Relaxed structures: GaSiTe4

In GaSiTe4, one Te atom in 20 was replaced by S, Br or I. All runs used one cell of 30 atoms, in which the atoms and the lattice relaxed.

GaSiTe4 (I-4), relaxed in HISS:
{"group": "I-4", "cell": {"a": 5.94, "c": 10.708}, "sites": [["Ga", "2a", 0, 0, 0], ["Si", "2c", 0, 0.5, 0.25], ["Te", "8g", 0.2314, 0.2347, 0.6253]]}

S substituting for Te in GaSiTe4 (I-4), 1 in 20, relaxed in r2SCAN:
30
Lattice="3.1323 -9.383 5.4628 -2.7065 9.3765 5.2254 -8.9178 -3.1066 -5.6844" pbc="T T T"
Te -7.564 -4.718 -4.103
Si -5.945 -3.15 -2.852
Te -10.071 1.783 -1.737
Te -4.273 -4.537 -1.584
Te -7.429 -1.544 -1.57
Ga -5.735 -0.018 -0.271
Ga -5.75 -6.287 -0.244
Ga -0.107 0.018 0.012
Te -7.266 -4.604 1.067
Te -4.14 -1.587 1.128
Te -7.294 1.581 1.108
Te -4.259 -7.883 1.229
Te -1.534 -4.684 1.198
S -1.495 1.369 1.228
Si -8.641 -0.061 2.428
Si -2.666 0.057 2.384
Si -2.846 -6.292 2.593
Te -7.015 -1.457 3.739
Te -1.057 -1.328 3.824
Te -4.197 1.41 3.841
Te -1.151 -7.622 3.903
Te -4.301 -4.702 3.928
Te -4.406 7.779 3.889
Te 1.47 -4.729 4.155
Ga -2.571 -3.157 5.13
Ga -2.636 3.071 5.145
Te -4.215 -1.547 6.42
Te -1.055 -4.725 6.646
Te -1.143 1.502 6.677
Si 0.323 -3.141 8.079

S substituting for Te in GaSiTe4 (I-4), 1 in 20, relaxed in PBEsol:
30
Lattice="2.893 -8.7525 5.399 -2.7579 8.7439 5.3079 -8.5838 -2.9243 -5.4645" pbc="T T T"
Si -5.689 -2.934 -2.74
Te -4.004 -4.343 -1.461
Te -7.315 -1.521 -1.408
Te -9.683 1.634 -1.417
Ga -5.669 -5.863 -0.083
Ga -5.643 -0.012 -0.07
Ga -0.147 0.021 0.085
Te -1.575 -4.229 1.238
Te -9.883 4.178 1.231
Te -4.235 -7.557 1.327
Te -7.103 -4.135 1.268
Te -4.16 -1.668 1.299
S -1.548 1.35 1.319
Te -7.17 1.642 1.291
Si -2.688 0.005 2.504
Si -8.546 -0.018 2.62
Si -2.86 -5.887 2.651
Te -1.069 -1.315 3.94
Te -4.337 1.332 3.881
Te -1.16 -7.142 4.016
Te -4.434 -4.417 4.007
Te 1.158 -4.35 4.025
Te -6.935 -1.354 4.037
Te -4.474 7.176 4
Ga -2.731 2.885 5.244
Ga -2.687 -2.919 5.266
Te -1.143 -4.558 6.638
Te -4.242 -1.272 6.601
Te -1.25 1.247 6.67
Si 0.128 -2.879 8.059

Br substituting for Te in GaSiTe4 (I-4), 1 in 20, relaxed in r2SCAN:
30
Lattice="3.0689 -9.2782 5.3697 -2.9558 9.2804 5.3125 -9.0501 -3.0804 -5.4343" pbc="T T T"
Si -6.008 -3.073 -2.703
Te -10.391 1.695 -1.453
Te -4.396 -4.544 -1.428
Te -7.598 -1.601 -1.405
Ga -5.973 -6.182 -0.07
Ga -6.017 0.016 -0.069
Te -4.396 -7.78 1.31
Te -1.596 -4.591 1.277
Te -7.523 -4.542 1.274
Te -4.411 -1.59 1.271
Br -1.592 1.269 1.331
Te -7.623 1.615 1.285
Te -10.402 4.586 1.291
Si -9.058 0.035 2.632
Si -2.977 -6.185 2.654
Si -3.028 -0.065 2.669
Te -4.513 1.535 3.87
Te -1.383 -7.585 4.006
Te -4.531 -4.713 3.997
Te 1.396 -4.644 4.047
Te -1.351 -1.403 3.96
Te -7.427 -1.305 4.026
Te -4.561 7.624 3.975
Ga -8.783 -3.221 5.079
Ga -2.918 -3.08 5.272
Ga -2.912 3.104 5.274
Te -1.299 -4.664 6.643
Te -4.493 -1.478 6.635
Te -1.374 1.5 6.692
Si 0.121 -3.086 8.016

Br substituting for Te in GaSiTe4 (I-4), 1 in 20, relaxed in PBEsol:
30
Lattice="2.925 -8.8157 5.4121 -2.8077 8.8168 5.3473 -8.6749 -2.9452 -5.4808" pbc="T T T"
Si -5.772 -2.951 -2.743
Te -9.825 1.617 -1.454
Te -4.092 -4.314 -1.428
Te -7.398 -1.548 -1.402
Ga -5.721 -5.889 -0.069
Ga -5.748 0.009 -0.092
Te -4.21 -7.534 1.317
Te -7.238 -4.204 1.252
Te -1.541 -4.227 1.269
Te -4.246 -1.658 1.277
Br -1.532 1.289 1.34
Te -7.263 1.658 1.279
Te -9.956 4.186 1.278
Si -8.654 0.028 2.625
Si -2.854 -5.874 2.659
Si -2.913 -0.093 2.701
Te -4.442 1.463 3.924
Te -1.202 -7.221 3.996
Te -4.464 -4.485 4.032
Te -1.169 -1.322 4.016
Te -4.489 7.246 3.995
Te 1.217 -4.401 4.082
Te -6.984 -1.234 4.062
Ga -8.432 -3.085 5.129
Ga -2.789 -2.941 5.324
Ga -2.767 2.947 5.321
Te -1.235 -4.573 6.682
Te -4.321 -1.294 6.671
Te -1.279 1.296 6.724
Si 0.108 -2.934 8.067

I substituting for Te in GaSiTe4 (I-4), 1 in 20, relaxed in r2SCAN:
30
Lattice="3.0722 -9.1758 5.3724 -3.0192 9.1811 5.3524 -9.1501 -3.0578 -5.4072" pbc="T T T"
Si -6.081 -3.051 -2.69
Te -4.48 -4.51 -1.389
Te -10.569 1.654 -1.384
Te -7.666 -1.614 -1.35
Ga -6.078 -6.125 -0.037
Ga -6.094 0.023 -0.03
Te -4.475 -7.717 1.32
Te -7.662 -4.513 1.311
Te -1.637 -4.52 1.307
Te -4.488 -1.586 1.312
I -1.59 1.455 1.332
Te -7.71 1.62 1.31
Te -10.538 4.519 1.341
Si -9.157 0.039 2.648
Si -3.048 -6.119 2.654
Si -3.134 -0.078 2.761
Te -1.452 -7.532 3.987
Te -4.617 -4.689 4.024
Te 1.433 -4.626 4.024
Te -1.439 -1.425 4.017
Te -7.51 -1.316 4.012
Te -4.627 1.509 3.983
Te -4.604 7.56 3.992
Ga -8.916 -3.172 5.141
Ga -3.015 -3.073 5.348
Ga -2.998 3.082 5.357
Te -1.382 -4.649 6.692
Te -4.604 -1.462 6.695
Te -1.401 1.479 6.71
Si 0.057 -3.066 8.03

I substituting for Te in GaSiTe4 (I-4), 1 in 20, relaxed in PBEsol:
30
Lattice="2.93 -8.7236 5.4327 -2.8568 8.7259 5.3946 -8.7204 -2.9106 -5.4775" pbc="T T T"
Si -5.809 -2.913 -2.729
Te -4.139 -4.263 -1.389
Te -7.435 -1.546 -1.351
Te -9.928 1.582 -1.416
Ga -5.781 -5.824 -0.041
Ga -5.79 0.022 -0.05
Te -4.242 -7.466 1.317
Te -7.318 -4.164 1.29
Te -1.559 -4.157 1.301
Te -4.265 -1.652 1.299
I -1.507 1.487 1.329
Te -7.317 1.677 1.3
Te -10.03 4.137 1.327
Si -2.896 -5.807 2.672
Si -8.696 0.036 2.653
Si -2.98 -0.093 2.782
Te -1.242 -7.168 3.993
Te -7.002 -1.247 4.046
Te -4.525 1.444 4.027
Te -4.516 7.177 4.021
Te -4.521 -4.453 4.062
Te 1.246 -4.398 4.087
Te -1.225 -1.335 4.072
Ga -8.484 -3.046 5.181
Ga -2.86 -2.922 5.395
Ga -2.829 2.925 5.405
Te -1.308 -4.557 6.737
Te -4.39 -1.265 6.739
Te -1.301 1.273 6.767
Si 0.061 -2.927 8.104
